Crystal record: HfZr3TiO10 (R3m)

The starting structure is that of ZrO2 (Fm-3m), with 1/5 of the Zr replaced by Ti and 1/5 of the Zr replaced by Hf in one ordered arrangement.

How was it computed?
The geometry is from r2SCAN (VASP, 520 eV cutoff) under symmetry constraints. Single-point runs followed with the hybrid HSE06 (VASP). Values from PBEsol (VASP) follow a separate relaxation.

Computing times, on virtual CPUs of a shared Intel Xeon server
Method | k-points | One run
r2SCAN (VASP) | 9×9×9 | not given
PBEsol (VASP) | 9×9×9 | not given
HSE06 (VASP) | 4×4×4 | not given
PBEsol+DMFT (w2dynamics) | 12×12×12 | 16 min on 8 CPUs
One run is the wall time to compute the 15-atom cell from scratch, at fixed geometry with those k-points, plus any analysis of its bands, orbitals and charges, which differs between methods. Semilocal runs correct the energies, forces and stresses of HSE06 (VASP) for a coarse k-mesh, and a single run's time leaves them out. DMFT's k-points and times are for primitive cells, which can have fewer atoms, and one run covers its bands and all the iterations of its loop.

A machine-learned potential finds that this structure, once disturbed, distorts and gains at least 62 meV per atom. The HSE06 k-mesh is coarse, which can put its gap about 0.1 eV off.

Where are the atoms?
The crystal is trigonal (R3m). Its primitive cell in extended XYZ format, in Å:
15
Lattice="1.7836 3.0893 0 -1.7836 3.0893 0 0 -2.0595 14.404" pbc="T T T"
O 0 2.06 0.843
O 0 0 2.253
O 0 4.119 3.462
O 0 2.06 4.881
O 0 0 6.378
O 0 4.119 7.865
O 0 2.06 9.366
O 0 0 10.833
O 0 4.119 12.337
O 0 2.06 13.813
Ti 0 2.06 2.856
Zr 0 4.119 5.623
Zr 0 0 8.611
Zr 0 2.06 11.581
Hf 0 0 0.126

Hf has 8 O at 2.13 to 2.19 Å; Zr has 8 O at 2.16 to 2.24 Å; Ti has 8 O at 2.01 to 2.15 Å.

What does the calculation predict?
Property | r2SCAN | HSE06 | PBEsol
Band gap (eV) | 2.44 | 3.59 | 2.04
Formation energy (eV/atom) | −3.625 | n/a | −3.409
Volume per atom (Å³) | 10.58 | n/a | 10.45
Harmonic-mean electron mass (m_e) | 3.441 | n/a | 2.787
Harmonic-mean hole mass (m_e) | 0.87 | n/a | 0.85

In r2SCAN the gap is indirect; the valence edge is mainly O p; the conduction edge is mainly Ti d. Dynamical mean-field theory (PBEsol+DMFT in w2dynamics; U = 4.6 eV and J = 0.57 eV on Ti d; a static U of 8 eV on O p) describes the paramagnet at 600 K. Such results depend on U and J, and a gap is typically 0.6 eV off. The paramagnet is an insulator, whose states are 1% Ti d just below the gap and 92% just above. It has a gap of about 3.3 eV and no large unscreened d moment.

What is known of its stability?
At 0 K, the machine-learned potential SevenNet-0 finds it unstable, with imaginary vibration at the zone centre (down to 76i cm⁻¹).